Relaxed structures: Mg2Sc3Ni2

Films of Mg2Sc3Ni2 with (110) faces were cut to different thicknesses. Each has the bulk's composition, and bare surfaces. Indices refer to the conventional cell of the ordered crystal (Cmmm). The in-plane lattice was held at the bulk's, and all atoms relaxed.

Mg2Sc3Ni2 (Cmmm), spin-polarized, relaxed in r2SCAN:
{"group": "Cmmm", "cell": {"a": 3.674, "b": 21.669, "c": 3.421}, "sites": [["Mg", "4j", 0, 0.4113, 0.5], ["Ni", "4j", 0, 0.2838, 0.5], ["Sc", "2a", 0, 0, 0], ["Sc", "4i", 0, 0.1802, 0]]}

The (110) surface of Mg2Sc3Ni2 (Cmmm), 3.6 Å film, spin-polarized, relaxed in PBEsol:
7
Lattice="3.3731 0 0 0 10.9331 0 0 0 15.9558" pbc="T T F"
Mg 1.687 9.236 6.519
Ni 1.687 6.731 6.951
Sc 0 4.689 7.346
Sc 0 0.602 7.978
Sc 0 7.448 8.609
Ni 1.687 5.407 9.005
Mg 1.687 2.902 9.436

The (110) surface of Mg2Sc3Ni2 (Cmmm), 3.6 Å film, spin-polarized, relaxed in r2SCAN:
7
Lattice="3.421 0 0 0 10.9885 0 0 0 15.9558" pbc="T T F"
Mg 1.711 9.272 6.511
Ni 1.711 6.759 6.952
Sc 0 4.705 7.356
Sc 0 0.605 7.978
Sc 0 7.494 8.6
Ni 1.711 5.44 9.003
Mg 1.711 2.927 9.445

The (110) surface of Mg2Sc3Ni2 (Cmmm), 7.2 Å film, spin-polarized, relaxed in PBEsol:
14
Lattice="3.3731 0 0 0 10.9331 0 0 0 19.5514" pbc="T T F"
Mg 1.687 9.292 6.549
Ni 1.687 6.64 6.829
Sc 0 4.629 7.325
Sc 0 0.682 8.16
Sc 0 7.572 8.581
Ni 1.687 5.502 8.94
Mg 1.687 2.927 9.48
Mg 1.687 9.813 10.072
Ni 1.687 7.237 10.611
Sc 0 5.168 10.97
Sc 0 1.124 11.391
Sc 0 8.111 12.227
Ni 1.687 6.099 12.722
Mg 1.687 3.447 13.003

The (110) surface of Mg2Sc3Ni2 (Cmmm), 7.2 Å film, spin-polarized, relaxed in r2SCAN:
14
Lattice="3.421 0 0 0 10.9885 0 0 0 19.5514" pbc="T T F"
Mg 1.711 9.334 6.5
Ni 1.711 6.691 6.826
Sc 0 4.689 7.326
Sc 0 0.625 8.141
Sc 0 7.651 8.584
Ni 1.711 5.548 8.935
Mg 1.711 2.927 9.421
Mg 1.711 9.877 10.131
Ni 1.711 7.256 10.617
Sc 0 5.154 10.968
Sc 0 1.191 11.41
Sc 0 8.115 12.226
Ni 1.711 6.113 12.725
Mg 1.711 3.47 13.052

The (110) surface of Mg2Sc3Ni2 (Cmmm), 10.8 Å film, spin-polarized, relaxed in PBEsol:
21
Lattice="3.3731 0 0 0 10.9331 0 0 0 23.1471" pbc="T T F"
Mg 1.687 9.28 6.483
Ni 1.687 6.657 6.862
Sc 0 4.62 7.35
Sc 0 0.649 8.086
Sc 0 7.63 8.582
Ni 1.687 5.483 8.937
Mg 1.687 2.862 9.46
Mg 1.687 9.907 10.096
Ni 1.687 7.23 10.537
Sc 0 5.075 10.919
Sc 0 1.204 11.574
Sc 0 8.267 12.228
Ni 1.687 6.111 12.61
Mg 1.687 3.435 13.051
Mg 1.687 10.48 13.687
Ni 1.687 7.858 14.21
Sc 0 5.711 14.565
Sc 0 1.76 15.061
Sc 0 8.722 15.797
Ni 1.687 6.685 16.285
Mg 1.687 4.062 16.664

The (110) surface of Mg2Sc3Ni2 (Cmmm), 10.8 Å film, spin-polarized, relaxed in r2SCAN (doubtful):
21
Lattice="3.421 0 0 0 10.9885 0 0 0 23.1471" pbc="T T F"
Mg 1.711 9.306 6.453
Ni 1.711 6.681 6.869
Sc 0 4.641 7.368
Sc 0 0.635 8.026
Sc 0 7.685 8.58
Ni 1.711 5.517 8.945
Mg 1.711 2.858 9.447
Mg 1.711 9.97 10.081
Ni 1.711 7.265 10.54
Sc 0 5.079 10.932
Sc 0 1.21 11.574
Sc 0 8.331 12.215
Ni 1.711 6.144 12.607
Mg 1.711 3.44 13.066
Mg 1.711 10.551 13.7
Ni 1.711 7.892 14.202
Sc 0 5.724 14.567
Sc 0 1.786 15.122
Sc 0 8.768 15.779
Ni 1.711 6.728 16.278
Mg 1.711 4.103 16.694
